Relaxed structures: InGaPAs

One point defect at a time was put into InGaPAs: Ga-on-As antisite; In vacancy; Ga-on-In antisite. The perfect cell has 36 atoms. Its lattice was held, and the atoms relaxed.

A neutral Ga-on-As antisite in InGaPAs (P3m1), 36-atom cell, relaxed in PBE (VASP):
{"group": "R3m", "cell": {"a": 12.387, "c": 20.392}, "sites": [["As", "3a", 0, 0, 0.3515], ["As", "3a", 0, 0, 0.6835], ["As", "18c", 0.0014, 0.3344, 0.6845], ["Ga", "3a", 0, 0, 0.016], ["Ga", "9b", 0.2215, 0.1108, 0.0609], ["Ga", "9b", 0.222, 0.4441, 0.3904], ["Ga", "9b", 0.2221, 0.4442, 0.0578], ["In", "3a", 0, 0, 0.2204], ["In", "3a", 0, 0, 0.5524], ["In", "3a", 0, 0, 0.8891], ["In", "18c", 0.0027, 0.3339, 0.5534], ["P", "9b", 0.2206, 0.1103, 0.8397], ["P", "9b", 0.2212, 0.4423, 0.844], ["P", "9b", 0.2219, 0.4439, 0.1752]]}

A neutral In vacancy in InGaPAs (P3m1), 36-atom cell, spin-polarized, relaxed in PBE (VASP):
{"group": "R3m", "cell": {"a": 12.387, "c": 20.392}, "sites": [["As", "3a", 0, 0, 0.0171], ["As", "3a", 0, 0, 0.3385], ["As", "3a", 0, 0, 0.6858], ["As", "18c", 0.0025, 0.3345, 0.0183], ["Ga", "9b", 0.2115, 0.1057, 0.3911], ["Ga", "9b", 0.2218, 0.4436, 0.3916], ["Ga", "9b", 0.222, 0.444, 0.7279], ["In", "3a", 0, 0, 0.555], ["In", "3a", 0, 0, 0.8859], ["In", "18c", 0.0074, 0.3394, 0.886], ["P", "9b", 0.2018, 0.1009, 0.1767], ["P", "9b", 0.2215, 0.1107, 0.5091], ["P", "9b", 0.2216, 0.4432, 0.5089]]}

A neutral Ga-on-In antisite in InGaPAs (P3m1), 36-atom cell, relaxed in PBE (VASP):
{"group": "R3m", "cell": {"a": 12.387, "c": 20.392}, "sites": [["As", "3a", 0, 0, 0.0177], ["As", "3a", 0, 0, 0.3443], ["As", "3a", 0, 0, 0.6849], ["As", "18c", 0.0009, 0.3336, 0.6852], ["Ga", "3a", 0, 0, 0.2186], ["Ga", "9b", 0.22, 0.11, 0.0598], ["Ga", "9b", 0.2205, 0.1102, 0.3895], ["Ga", "9b", 0.2222, 0.4444, 0.3916], ["In", "3a", 0, 0, 0.5536], ["In", "3a", 0, 0, 0.8865], ["In", "18c", 0.0008, 0.3321, 0.2201], ["P", "9b", 0.211, 0.1055, 0.1781], ["P", "9b", 0.2212, 0.1106, 0.5074], ["P", "9b", 0.222, 0.4439, 0.509]]}
